Relaxed structures: HgS

Films of HgS with (110) faces were cut to different thicknesses. Each has the bulk's composition, and bare surfaces. The in-plane lattice was held at the bulk's, and all atoms relaxed.

The (110) surface of HgS (F-43m), 14.6 Å film, relaxed in PBEsol (Quantum ESPRESSO):
14
Lattice="5.8849 0 0 0 4.1612 0 0 0 25.4838" pbc="T T F"
S 4.38 0 6.337
Hg 3.253 2.081 7.039
Hg 5.819 0 8.392
S 1.378 2.081 8.665
S 4.39 0 10.611
Hg 2.939 2.081 10.749
Hg 5.786 0 12.742
S 1.389 2.081 12.742
Hg 2.939 2.081 14.735
S 4.39 0 14.873
S 1.378 2.081 16.819
Hg 5.819 0 17.092
Hg 3.253 2.081 18.445
S 4.38 0 19.147

The (110) surface of HgS (F-43m), 18.7 Å film, relaxed in PBEsol (Quantum ESPRESSO):
18
Lattice="5.8849 0 0 0 4.1612 0 0 0 29.6451" pbc="T T F"
S 4.382 0 6.336
Hg 3.261 2.081 7.051
Hg 5.842 0 8.372
S 1.389 2.081 8.68
S 4.395 0 10.593
Hg 2.95 2.081 10.781
Hg 5.817 0 12.692
S 1.409 2.081 12.771
S 4.388 0 14.823
Hg 2.925 2.081 14.823
S 1.409 2.081 16.874
Hg 5.817 0 16.953
Hg 2.95 2.081 18.864
S 4.395 0 19.052
S 1.389 2.081 20.965
Hg 5.842 0 21.273
Hg 3.261 2.081 22.594
S 4.382 0 23.31
